Crystal record: Co3Cu4Al (P3m1)

The starting structure is that of Cu (P6_3/mmc), with 3/8 of the Cu replaced by Co and 1/8 of the Cu replaced by Al in one ordered arrangement.

Method
Structure relaxed by PBEsol in the program VASP. Also run on that structure: r2SCAN (Quantum ESPRESSO). Relaxed separately: the machine-learned potential SevenNet-0.

Computing times, on virtual CPUs of a shared server
Method | k-points | One run
PBEsol (VASP) | 18×18×3 | not given
r2SCAN (Quantum ESPRESSO) | 18×18×3 | 79 min on 16 CPUs
SevenNet-0 | n/a | under 1 s on 1 CPU
One run is the wall time to compute the 8-atom cell from scratch, at fixed geometry with those k-points, plus any analysis of its bands, orbitals and charges, which differs between methods.

The density of states is a broadened average over interpolated bands, and can be 20% or more from the value at the Fermi level itself. The spins were started parallel, and another order may lie lower.

Structure
The crystal is trigonal (P3m1). Its primitive cell in POSCAR format:
Co3Cu4Al
1.0
2.5342 0 0
-1.2671 2.1946 0
0 0 16.4017
Al Co Cu
1 3 4
Direct
0 0 0.2515
0 0 0.9968
0 0 0.5075
0.3333 0.6667 0.6219
0.3333 0.6667 0.1218
0.6667 0.3333 0.3808
0 0 0.7468
0.6667 0.3333 0.8729

Properties
Formation energy (eV/atom): PBEsol gives 0.077, SevenNet-0 gives 0.029
Spin moment per atom (μB): PBEsol gives 0.60, r2SCAN gives 0.68
Volume per atom (Å³): PBEsol gives 11.40, SevenNet-0 gives 11.85
Bulk modulus (GPa): SevenNet-0 gives 155
Density of states at E_F (states/eV per atom): PBEsol gives 0.62, r2SCAN gives 0.45

It has no band gap in PBEsol, and the states at the Fermi level are mainly Co d. The force field EAM disagrees on the bulk modulus, giving 102 GPa.

Stability
At 0 K, SevenNet-0 finds no imaginary vibration at the zone centre. In PBEsol it is unstable against its elements.